Relaxed structures: PrH3O3

In PrH3O3, every Pr atom was replaced by Y, La or Ce. Each began in the structure of PrH3O3, and the atoms and the lattice relaxed within its symmetry.

YH3O3 (P63/m), relaxed in PBE (VASP):
{"group": "P6_3/m", "cell": {"a": 6.356, "c": 3.539}, "sites": [["H", "6h", 0.1385, 0.859, 0.75], ["O", "6h", 0.086, 0.3976, 0.75], ["Y", "2c", "1/3", "2/3", 0.25]]}

LaH3O3 (P63/m), relaxed in PBE (VASP):
{"group": "P6_3/m", "cell": {"a": 6.61, "c": 3.845}, "sites": [["H", "6h", 0.1334, 0.2783, 0.75], ["La", "2c", "1/3", "2/3", 0.25], ["O", "6h", 0.0821, 0.3931, 0.75]]}

CeH3O3 (P63/m), spin-polarized, relaxed in PBE (VASP):
{"group": "P6_3/m", "cell": {"a": 6.577, "c": 3.757}, "sites": [["Ce", "2c", "1/3", "2/3", 0.25], ["H", "6h", 0.1356, 0.2783, 0.75], ["O", "6h", 0.083, 0.3929, 0.75]]}

LaH3O3 (P63/m), held on the lattice of PrH3O3, relaxed in PBE (VASP):
{"group": "P6_3/m", "cell": {"a": 6.536, "c": 3.738}, "sites": [["H", "6h", 0.1372, 0.8625, 0.75], ["La", "2c", "1/3", "2/3", 0.25], ["O", "6h", 0.0814, 0.3874, 0.75]]}
